Relaxed structures: GeSi2N4

In GeSi2N4, one Si atom in 8 was replaced by B or Al. All runs used one cell of 28 atoms, in which the atoms and the lattice relaxed.

B substituting for Si in GeSi2N4 (I-42d), 1 in 8, spin-polarized, relaxed in PBEsol (Quantum ESPRESSO):
28
Lattice="-6.5015 0 0.0127 0 -6.466 0 -0.013 0 6.5903" pbc="T T T"
N -4.999 -3.078 0.489
N -1.509 -3.454 0.595
Si -2.557 -4.825 0.809
Si -4.02 -1.672 0.796
N -1.512 -6.222 1.036
N -5.006 -0.257 1.054
Ge -6.468 -3.249 1.592
N -3.495 -4.722 2.272
N -3.046 -1.772 2.258
Si -4.881 -5.745 2.481
Si -1.63 -0.76 2.475
N -6.267 -4.722 2.689
N -0.215 -1.772 2.691
Ge -3.293 -3.249 3.369
N -1.749 -6.222 3.913
N -4.756 -0.257 3.908
Si -0.704 -4.825 4.14
Si -5.742 -1.672 4.166
N -1.752 -3.454 4.354
N -4.763 -3.078 4.473
Ge -3.281 -6.398 4.963
N -6.178 -4.905 5.56
N -0.24 -1.457 5.56
B -4.887 -4.003 5.776
Si -1.637 -2.46 5.77
N -3.597 -4.905 5.992
N -3.034 -1.457 5.979
Ge -6.494 -6.398 6.589

Al substituting for Si in GeSi2N4 (I-42d), 1 in 8, spin-polarized, relaxed in PBEsol (Quantum ESPRESSO):
28
Lattice="-6.5534 0 -0.0138 0 -6.6102 0 0.0141 0 6.6663" pbc="T T T"
N -1.482 -3.544 0.609
N -5.045 -3.024 0.69
Si -2.477 -4.981 0.819
Si -4.048 -1.639 0.843
N -1.475 -6.386 1.081
N -5.045 -0.206 1.052
Ge -6.539 -3.286 1.688
N -3.489 -4.816 2.248
N -3.02 -1.776 2.248
Si -4.91 -5.811 2.489
Si -1.633 -0.766 2.496
N -6.33 -4.816 2.731
N -0.247 -1.776 2.745
Ge -3.281 -3.286 3.291
N -1.791 -6.386 3.911
N -4.774 -0.206 3.927
Si -5.772 -1.639 4.136
Si -0.789 -4.981 4.174
N -4.775 -3.024 4.289
N -1.784 -3.544 4.384
Ge -3.258 -0.02 5.007
N -6.395 -5.151 5.586
N -0.216 -1.54 5.598
Al -4.903 -4.061 5.823
Si -1.626 -2.556 5.83
N -3.411 -5.151 6.059
N -3.036 -1.54 6.061
Ge 0.006 -0.02 6.652
